Relaxed structures: Cr2N

In Cr2N, one Cr atom in 18 was replaced by Ti, In or W. All runs used one cell of 27 atoms, in which the atoms and the lattice relaxed.

Ti substituting for Cr in Cr2N (P-31m), 1 in 18, relaxed in r2SCAN:
27
Lattice="-2.4024 4.1111 -4.4248 4.7377 0 -4.3883 -2.4024 -4.1111 -4.4248" pbc="T T T"
Cr 0.723 -1.353 -9.932
Cr -1.592 0 -9.935
Cr 0.723 1.353 -9.932
N -0.023 0 -8.845
Ti -3.197 0 -7.777
Cr 1.518 -2.718 -7.726
Cr -0.763 -1.346 -7.705
Cr 1.511 0 -7.701
Cr -0.763 1.346 -7.705
Cr 1.518 2.718 -7.726
N -0.034 -2.757 -6.596
N -2.381 -1.396 -6.612
N 2.339 -1.371 -6.606
N -2.381 1.396 -6.612
N 2.339 1.371 -6.606
N -0.034 2.757 -6.596
Cr -1.664 -2.788 -5.559
Cr -1.664 2.788 -5.559
Cr 0.755 -1.366 -5.511
Cr -1.571 0 -5.536
Cr 3.164 0 -5.501
Cr 0.755 1.366 -5.511
N -0.013 0 -4.438
N 4.657 0 -4.399
Cr -0.789 -1.296 -3.283
Cr 1.52 0 -3.289
Cr -0.789 1.296 -3.283

Ti substituting for Cr in Cr2N (P-31m), 1 in 18, relaxed in PBEsol:
27
Lattice="-2.392 4.0928 -4.3968 4.7185 0 -4.3612 -2.392 -4.0928 -4.3968" pbc="T T T"
Cr 0.723 -1.348 -9.873
Cr -1.583 0 -9.88
Cr 0.723 1.348 -9.873
N -0.026 0 -8.785
Cr 1.518 -2.714 -7.671
Cr -0.767 -1.343 -7.655
Ti -3.184 0 -7.727
Cr 1.508 0 -7.654
Cr -0.767 1.343 -7.655
Cr 1.518 2.714 -7.671
N -0.034 -2.743 -6.556
N -2.371 -1.389 -6.568
N 2.331 -1.365 -6.567
N -2.371 1.389 -6.568
N 2.331 1.365 -6.567
N -0.034 2.743 -6.556
Cr -1.651 -2.771 -5.521
Cr 0.751 -1.356 -5.481
Cr -1.567 0 -5.499
Cr 3.148 0 -5.471
Cr 0.751 1.356 -5.481
Cr -1.651 2.771 -5.521
N -0.013 0 -4.403
N 4.64 0 -4.376
Cr -0.787 -1.299 -3.263
Cr 1.519 0 -3.266
Cr -0.787 1.299 -3.263

In substituting for Cr in Cr2N (P-31m), 1 in 18, relaxed in r2SCAN:
27
Lattice="-2.4867 4.0992 -4.5486 4.6797 0 -4.3868 -2.4867 -4.0992 -4.5486" pbc="T T T"
Cr 0.574 -1.357 -10.112
Cr -1.719 0 -10.149
Cr 0.574 1.357 -10.112
N -0.146 0 -9.015
In -3.34 0 -8.075
Cr 1.325 -2.658 -7.893
Cr -0.859 -1.397 -7.883
Cr 1.415 0 -7.879
Cr -0.859 1.397 -7.883
Cr 1.325 2.658 -7.893
N -0.146 -2.776 -6.677
N -2.414 -1.451 -6.689
N 2.209 -1.39 -6.727
N 2.209 1.39 -6.727
N -2.414 1.451 -6.689
N -0.146 2.776 -6.677
Cr -1.774 -2.773 -5.62
Cr 0.667 -1.403 -5.578
Cr -1.632 0 -5.617
Cr 2.949 0 -5.613
Cr 0.667 1.403 -5.578
Cr -1.774 2.773 -5.62
N -0.06 0 -4.54
N 4.358 0 -4.507
Cr -0.796 -1.273 -3.308
Cr 1.464 0 -3.309
Cr -0.796 1.273 -3.308

In substituting for Cr in Cr2N (P-31m), 1 in 18, relaxed in PBEsol:
27
Lattice="-2.4822 4.0858 -4.5043 4.6799 0 -4.3489 -2.4822 -4.0858 -4.5043" pbc="T T T"
Cr -1.706 0 -10.064
Cr 0.582 -1.357 -10.016
Cr 0.582 1.357 -10.016
N -0.148 0 -8.928
In -3.326 0 -8.009
Cr 1.344 -2.674 -7.812
Cr -0.865 -1.375 -7.78
Cr 1.4 0 -7.788
Cr -0.865 1.375 -7.78
Cr 1.344 2.674 -7.812
N 2.215 -1.389 -6.67
N 2.215 1.389 -6.67
N -0.14 -2.765 -6.625
N -2.418 -1.437 -6.613
N -2.418 1.437 -6.613
N -0.14 2.765 -6.625
Cr -1.758 -2.763 -5.58
Cr -1.622 0 -5.56
Cr 2.947 0 -5.566
Cr -1.758 2.763 -5.58
Cr 0.663 -1.378 -5.549
Cr 0.663 1.378 -5.549
N -0.054 0 -4.475
N 4.375 0 -4.484
Cr -0.8 -1.285 -3.277
Cr 1.469 0 -3.278
Cr -0.8 1.285 -3.277

W substituting for Cr in Cr2N (P-31m), 1 in 18, relaxed in r2SCAN:
27
Lattice="-2.4078 4.1212 -4.4288 4.7465 0 -4.3911 -2.4078 -4.1212 -4.4288" pbc="T T T"
Cr 0.705 -1.345 -9.947
Cr -1.603 0 -9.941
Cr 0.705 1.345 -9.947
N -0.035 0 -8.838
W -3.241 0 -7.782
Cr 1.55 -2.755 -7.717
Cr -0.784 -1.339 -7.705
Cr 1.512 0 -7.711
Cr -0.784 1.339 -7.705
Cr 1.55 2.755 -7.717
N -0.025 -2.753 -6.621
N -2.385 -1.399 -6.589
N 2.339 -1.373 -6.617
N -2.385 1.399 -6.589
N 2.339 1.373 -6.617
N -0.025 2.753 -6.621
Cr -1.64 -2.795 -5.572
Cr -1.64 2.795 -5.572
Cr 0.745 -1.341 -5.533
Cr -1.548 0 -5.517
Cr 3.141 0 -5.52
Cr 0.745 1.341 -5.533
N -0.003 0 -4.405
N 4.653 0 -4.446
Cr -0.79 -1.322 -3.287
Cr 1.54 0 -3.291
Cr -0.79 1.322 -3.287

W substituting for Cr in Cr2N (P-31m), 1 in 18, relaxed in PBEsol:
27
Lattice="-2.3975 4.1032 -4.4064 4.7266 0 -4.3691 -2.3975 -4.1032 -4.4064" pbc="T T T"
Cr 0.705 -1.343 -9.897
Cr -1.597 0 -9.895
Cr 0.705 1.343 -9.897
N -0.037 0 -8.791
Cr 1.543 -2.743 -7.676
Cr -0.784 -1.337 -7.665
W -3.222 0 -7.739
Cr 1.508 0 -7.671
Cr -0.784 1.337 -7.665
Cr 1.543 2.743 -7.676
N -0.025 -2.742 -6.589
N -2.374 -1.397 -6.553
N 2.33 -1.367 -6.585
N -2.374 1.397 -6.553
N 2.33 1.367 -6.585
N -0.025 2.742 -6.589
Cr -1.63 -2.783 -5.542
Cr 0.743 -1.337 -5.507
Cr -1.548 0 -5.492
Cr 3.127 0 -5.497
Cr 0.743 1.337 -5.507
Cr -1.63 2.783 -5.542
N -0.005 0 -4.385
N 4.634 0 -4.422
Cr -0.786 -1.319 -3.269
Cr 1.534 0 -3.273
Cr -0.786 1.319 -3.269
